Relaxed structures: AgNO3

The crystal structure of AgNO3 was changed from R3c to P21212 or R-3c. The composition was held, and the atoms and the lattice relaxed within each structure's symmetry.

AgNO3 (R3c), relaxed in PBEsol (VASP):
{"group": "R3c", "cell": {"a": 5.091, "c": 16.983}, "sites": [["Ag", "6a", 0, 0, 0.4795], ["N", "6a", 0, 0, 0.2311], ["O", "18b", 0.0048, 0.2515, 0.7311]]}

AgNO3 (R3c), relaxed in PBEsol+D3(BJ) (SIESTA):
{"group": "R3c", "cell": {"a": 5.142, "c": 16.251}, "sites": [["Ag", "6a", 0, 0, 0.0168], ["N", "6a", 0, 0, 0.2697], ["O", "18b", 0.0076, 0.2527, 0.2698]]}

AgNO3 (P21212), relaxed in PBEsol (VASP):
{"group": "P2_12_12", "cell": {"a": 3.902, "b": 6.393, "c": 5.12}, "sites": [["Ag", "2a", 0, 0, 0.1965], ["N", "2b", 0, 0.5, 0.2981], ["O", "2b", 0, 0.5, 0.5464], ["O", "4c", 0.1774, 0.3662, 0.1753]]}

AgNO3 (P21212), relaxed in PBEsol+D3(BJ) (SIESTA):
{"group": "P2_12_12", "cell": {"a": 3.753, "b": 6.344, "c": 5.257}, "sites": [["Ag", "2a", 0, 0, 0.1994], ["N", "2b", 0, 0.5, 0.2915], ["O", "2b", 0, 0.5, 0.5349], ["O", "4c", 0.1858, 0.3635, 0.1707]]}

AgNO3 (R-3c), relaxed in PBEsol (VASP):
{"group": "R-3c", "cell": {"a": 5.094, "c": 16.965}, "sites": [["Ag", "6b", 0, 0, 0], ["N", "6a", 0, 0, 0.25], ["O", "18e", 0, 0.249, 0.75]]}

AgNO3 (R-3c), relaxed in PBEsol+D3(BJ) (SIESTA):
{"group": "R-3c", "cell": {"a": 5.135, "c": 16.313}, "sites": [["Ag", "6b", 0, 0, 0], ["N", "6a", 0, 0, 0.25], ["O", "18e", 0, 0.2491, 0.25]]}
